Crystal record: RuCoGaAl (P4mm)

The starting structure is that of RuGa (Pm-3m), with half of the Ga replaced by Al and half of the Ru replaced by Co in one ordered arrangement.

We optimised the atoms and lattice with plane-wave PBE in VASP, keeping the symmetry. For comparison we relaxed it with the machine-learned potential SevenNet-0.

Computing times, on virtual CPUs of a shared server
Method | k-points | One run
PBE (VASP) | 13×13×7 | 1.8 min on 1 CPU
SevenNet-0 | n/a | under 1 s on 1 CPU
One run is the wall time to compute the 4-atom cell from scratch, at fixed geometry with those k-points, plus any analysis of its bands, orbitals and charges, which differs between methods.

The density of states is a broadened average over interpolated bands, and can be 20% or more from the value at the Fermi level itself. The properties listed below are for a state with no moment on Co. The Fermi velocity is from interpolated bands, which at times puts it 10 to 20% too low.

The crystal is tetragonal, P4mm (No. 99), with a = 2.958 Å, c = 5.856 Å. Its sites are Al 1a (0, 0, 0.507); Co 1b (1/2, 1/2, 0.751); Ga 1a (0, 0, 0.990); Ru 1b (1/2, 1/2, 0.251).

Property | PBE | SevenNet-0
Formation energy (eV/atom) | −0.446 | −0.513
Volume per atom (Å³) | 12.81 | 12.84
Bulk modulus (GPa) | 189 | 198
Density of states at E_F (states/eV per atom) | 0.60 | n/a
Shear modulus (GPa) | 99 | 59
Debye temperature from elasticity (K) | 490 | 382
Highest phonon at Γ (cm⁻¹) | 336 | 297
Mean Fermi velocity (10⁵ m/s) | 3.6 | n/a

It has no band gap in PBE, and the states at the Fermi level are mainly Ru d and Co d.

At 0 K, PBE finds no imaginary vibration at the zone centre.